Relaxed structures: CdZnI4

One point defect at a time was put into CdZnI4: Zn vacancy; I vacancy (next to 2 Zn). The perfect cell has 24 atoms. Its lattice was held, and the atoms relaxed.

CdZnI4 (P-4m2), relaxed in LDA (CP2K):
{"group": "P-4m2", "cell": {"a": 4.194, "c": 12.334}, "sites": [["Cd", "1a", 0, 0, 0], ["I", "2g", 0, 0.5, 0.147], ["I", "2g", 0, 0.5, 0.6266], ["Zn", "1c", 0.5, 0.5, 0.5]]}

A neutral Zn vacancy in CdZnI4 (P-4m2), 24-atom cell, relaxed in r2SCAN+D3(BJ) (our DFT code):
23
Lattice="0 8.5132 0 -8.5132 0 0 4.2566 4.2566 12.7555" pbc="T T T"
Cd -4.184 8.516 0.033
I 0.006 2.062 1.794
I -4.217 6.343 1.773
I 0.018 6.283 1.784
I -4.26 2.117 1.861
I -2.349 4.423 4.738
I -6.333 8.146 4.659
I -2.095 8.563 4.723
I 1.761 3.91 5.469
Zn -2.367 2.223 6.151
Zn -2.285 6.533 6.374
Zn 2.025 6.615 6.597
I 0.337 2.488 7.282
I -4.314 6.343 8.026
I -0.175 6.598 8.011
I -3.895 10.582 8.092
I 2.137 8.508 10.89
I -2.036 4.235 10.967
I 2.185 4.242 10.956
I -2.088 8.47 10.977
Cd -4.261 8.431 12.717
Cd 0.053 8.458 12.753
Cd -4.176 12.68 12.753

A neutral Zn vacancy in CdZnI4 (P-4m2), 24-atom cell, relaxed in rVV10 (our DFT code):
23
Lattice="0 8.5921 0 -8.5921 0 0 4.2961 4.2961 12.5239" pbc="T T T"
Cd -4.246 8.602 0.043
I -0.007 2.093 1.817
I 0.035 6.343 1.834
I -4.273 6.404 1.821
I -4.336 2.148 1.907
I -2.354 4.417 4.599
I -6.378 8.356 4.562
I -2.091 8.618 4.585
I 1.801 3.93 5.305
Zn -2.386 2.206 6.085
Zn -2.267 6.556 6.259
Zn 2.083 6.673 6.433
I 0.355 2.487 7.214
I -4.33 6.379 7.933
I -0.128 6.641 7.919
I -4.068 10.666 7.956
I 2.149 8.616 10.612
I -2.061 4.264 10.685
I 2.19 4.287 10.7
I -2.106 8.574 10.698
Cd -4.303 8.529 12.475
Cd 0.05 8.544 12.522
Cd -4.218 12.795 12.521

A neutral Zn vacancy in CdZnI4 (P-4m2), 24-atom cell, relaxed in LDA (CP2K):
23
Lattice="0 8.3886 0 -8.3886 0 0 4.1943 4.1943 12.3343" pbc="T T T"
Cd -4.17 8.392 0.026
I -0.009 2.069 1.795
I 0.02 6.235 1.805
I -4.194 6.262 1.8
I -4.227 2.095 1.856
I -6.263 8.175 4.53
I -2.12 8.42 4.543
I -2.291 4.289 4.577
I -6.483 3.905 5.166
Zn -2.131 2.153 6.107
Zn 2.033 6.319 6.223
Zn -2.191 6.379 6.164
I 0.284 10.669 7.165
I -4.232 6.309 7.786
I -0.102 6.481 7.753
I -3.988 10.451 7.798
I -2.046 4.166 10.524
I 2.12 4.198 10.534
I -2.077 8.381 10.529
I 2.09 8.415 10.473
Cd 0.024 8.356 12.331
Cd 4.181 8.359 12.303
Cd -4.148 12.531 12.332

A neutral I vacancy (next to 2 Zn) in CdZnI4 (P-4m2), 24-atom cell, relaxed in r2SCAN+D3(BJ) (our DFT code):
23
Lattice="0 8.5132 0 -8.5132 0 0 4.2566 4.2566 12.7555" pbc="T T T"
Cd 0 0.001 0
Cd 0 4.256 0
Cd -4.257 4.251 0.068
Cd -4.257 8.519 0.068
I 0 2.128 1.818
I 0 6.385 1.804
I -4.257 2.128 1.893
I -4.257 6.385 1.86
I -6.51 4.344 4.85
I -2.003 4.344 4.85
I -6.51 8.426 4.85
I -2.003 8.426 4.85
Zn -5.471 2.128 5.734
Zn -3.042 2.128 5.734
Zn -2.118 6.385 6.503
Zn 2.118 6.385 6.503
I -4.257 6.385 8.014
I 0 6.385 8.077
I -4.257 10.642 8.142
I -2.104 4.253 10.982
I 2.104 4.253 10.982
I -2.104 8.517 10.982
I 2.104 8.517 10.982

A neutral I vacancy (next to 2 Zn) in CdZnI4 (P-4m2), 24-atom cell, relaxed in rVV10 (our DFT code):
23
Lattice="0 8.5921 0 -8.5921 0 0 4.2961 4.2961 12.5239" pbc="T T T"
Cd -4.296 4.294 0.07
Cd -4.296 8.594 0.07
I 0 2.148 1.838
I 0 6.444 1.823
I -4.296 2.148 1.929
I -4.296 6.444 1.905
I -6.596 4.383 4.705
I -1.996 4.383 4.705
I -6.596 8.505 4.705
I -1.996 8.505 4.705
Zn -5.536 2.148 5.647
Zn -3.056 2.148 5.647
Zn -2.133 6.444 6.395
Zn 2.133 6.444 6.395
I -4.296 6.444 7.94
I 0 6.444 8.016
I -4.296 10.74 8.099
I -2.116 4.285 10.705
I 2.116 4.285 10.705
I -2.116 8.603 10.705
I 2.116 8.603 10.705
Cd -4.296 4.296 12.505
Cd -4.296 8.592 12.505

A neutral I vacancy (next to 2 Zn) in CdZnI4 (P-4m2), 24-atom cell, relaxed in LDA (CP2K):
23
Lattice="0 8.3886 0 -8.3886 0 0 4.1943 4.1943 12.3343" pbc="T T T"
Cd 0 0.003 0
Cd 0 4.192 0
Cd -4.194 4.186 0.066
Cd -4.194 8.397 0.066
I 0 2.097 1.822
I 0 6.291 1.804
I -4.194 2.097 1.902
I -4.194 6.291 1.858
I -6.434 4.284 4.639
I -1.955 4.284 4.639
I -6.434 8.299 4.639
I -1.955 8.299 4.639
Zn -5.396 2.097 5.546
Zn -2.993 2.097 5.546
Zn -2.083 6.291 6.293
Zn 2.083 6.291 6.293
I -4.194 6.291 7.805
I 0 6.291 7.877
I -4.194 10.486 7.936
I -2.075 4.189 10.558
I 2.075 4.189 10.558
I -2.075 8.394 10.558
I 2.075 8.394 10.558
